Relaxed structures: Ta3ZnN

Hydrostatic pressure was applied to Ta3ZnN. The atoms and the lattice relaxed at each pressure.

Ta3ZnN (Cmcm), relaxed in PBEsol:
{"group": "Cmcm", "cell": {"a": 3.172, "b": 10.624, "c": 8.291}, "sites": [["N", "4a", 0, 0, 0], ["Ta", "4c", 0, 0.0468, 0.75], ["Ta", "8f", 0, 0.3656, 0.5473], ["Zn", "4c", 0, 0.256, 0.25]]}

Ta3ZnN (Cmcm), relaxed in HISS:
{"group": "Cmcm", "cell": {"a": 3.128, "b": 10.817, "c": 8.294}, "sites": [["N", "4a", 0, 0, 0], ["Ta", "4c", 0, 0.0471, 0.75], ["Ta", "8f", 0, 0.3638, 0.5469], ["Zn", "4c", 0, 0.2577, 0.25]]}

Ta3ZnN (Cmcm), relaxed in HSE06:
{"group": "Cmcm", "cell": {"a": 3.139, "b": 10.825, "c": 8.336}, "sites": [["N", "4a", 0, 0, 0], ["Ta", "4c", 0, 0.0467, 0.75], ["Ta", "8f", 0, 0.3645, 0.5456], ["Zn", "4c", 0, 0.2569, 0.25]]}

Ta3ZnN (Cmcm), at 2 GPa, relaxed in r2SCAN:
{"group": "Cmcm", "cell": {"a": 3.159, "b": 10.724, "c": 8.286}, "sites": [["N", "4a", 0, 0, 0], ["Ta", "4c", 0, 0.048, 0.75], ["Ta", "8f", 0, 0.3636, 0.5486], ["Zn", "4c", 0, 0.2573, 0.25]]}

Ta3ZnN (Cmcm), at 2 GPa, relaxed in PBEsol:
{"group": "Cmcm", "cell": {"a": 3.166, "b": 10.588, "c": 8.268}, "sites": [["N", "4a", 0, 0, 0], ["Ta", "4c", 0, 0.0471, 0.75], ["Ta", "8f", 0, 0.3654, 0.5477], ["Zn", "4c", 0, 0.256, 0.25]]}

Ta3ZnN (Cmcm), at 2 GPa, relaxed in HISS:
{"group": "Cmcm", "cell": {"a": 3.122, "b": 10.782, "c": 8.273}, "sites": [["N", "4a", 0, 0, 0], ["Ta", "4c", 0, 0.0473, 0.75], ["Ta", "8f", 0, 0.3636, 0.5472], ["Zn", "4c", 0, 0.2576, 0.25]]}

Ta3ZnN (Cmcm), at 2 GPa, relaxed in HSE06:
{"group": "Cmcm", "cell": {"a": 3.134, "b": 10.789, "c": 8.311}, "sites": [["N", "4a", 0, 0, 0], ["Ta", "4c", 0, 0.047, 0.75], ["Ta", "8f", 0, 0.3643, 0.5461], ["Zn", "4c", 0, 0.2569, 0.25]]}

Ta3ZnN (Cmcm), at 4 GPa, relaxed in r2SCAN:
{"group": "Cmcm", "cell": {"a": 3.153, "b": 10.688, "c": 8.265}, "sites": [["N", "4a", 0, 0, 0], ["Ta", "4c", 0, 0.0482, 0.75], ["Ta", "8f", 0, 0.3635, 0.5488], ["Zn", "4c", 0, 0.2573, 0.25]]}

Ta3ZnN (Cmcm), at 4 GPa, relaxed in PBEsol:
{"group": "Cmcm", "cell": {"a": 3.16, "b": 10.551, "c": 8.246}, "sites": [["N", "4a", 0, 0, 0], ["Ta", "4c", 0, 0.0473, 0.75], ["Ta", "8f", 0, 0.3652, 0.548], ["Zn", "4c", 0, 0.256, 0.25]]}

Ta3ZnN (Cmcm), at 4 GPa, relaxed in HISS:
{"group": "Cmcm", "cell": {"a": 3.116, "b": 10.75, "c": 8.252}, "sites": [["N", "4a", 0, 0, 0], ["Ta", "4c", 0, 0.0476, 0.75], ["Ta", "8f", 0, 0.3635, 0.5475], ["Zn", "4c", 0, 0.2576, 0.25]]}

Ta3ZnN (Cmcm), at 4 GPa, relaxed in HSE06:
{"group": "Cmcm", "cell": {"a": 3.128, "b": 10.755, "c": 8.288}, "sites": [["N", "4a", 0, 0, 0], ["Ta", "4c", 0, 0.0472, 0.75], ["Ta", "8f", 0, 0.3642, 0.5465], ["Zn", "4c", 0, 0.257, 0.25]]}

Ta3ZnN (Cmcm), at 6 GPa, relaxed in r2SCAN:
{"group": "Cmcm", "cell": {"a": 3.147, "b": 10.654, "c": 8.245}, "sites": [["N", "4a", 0, 0, 0], ["Ta", "4c", 0, 0.0483, 0.75], ["Ta", "8f", 0, 0.3634, 0.5491], ["Zn", "4c", 0, 0.2572, 0.25]]}

Ta3ZnN (Cmcm), at 6 GPa, relaxed in PBEsol:
{"group": "Cmcm", "cell": {"a": 3.155, "b": 10.518, "c": 8.225}, "sites": [["N", "4a", 0, 0, 0], ["Ta", "4c", 0, 0.0475, 0.75], ["Ta", "8f", 0, 0.3651, 0.5482], ["Zn", "4c", 0, 0.2559, 0.25]]}

Ta3ZnN (Cmcm), at 6 GPa, relaxed in HISS:
{"group": "Cmcm", "cell": {"a": 3.11, "b": 10.718, "c": 8.232}, "sites": [["N", "4a", 0, 0, 0], ["Ta", "4c", 0, 0.0477, 0.75], ["Ta", "8f", 0, 0.3634, 0.5478], ["Zn", "4c", 0, 0.2576, 0.25]]}

Ta3ZnN (Cmcm), at 6 GPa, relaxed in HSE06:
{"group": "Cmcm", "cell": {"a": 3.122, "b": 10.722, "c": 8.266}, "sites": [["N", "4a", 0, 0, 0], ["Ta", "4c", 0, 0.0474, 0.75], ["Ta", "8f", 0, 0.364, 0.5469], ["Zn", "4c", 0, 0.257, 0.25]]}
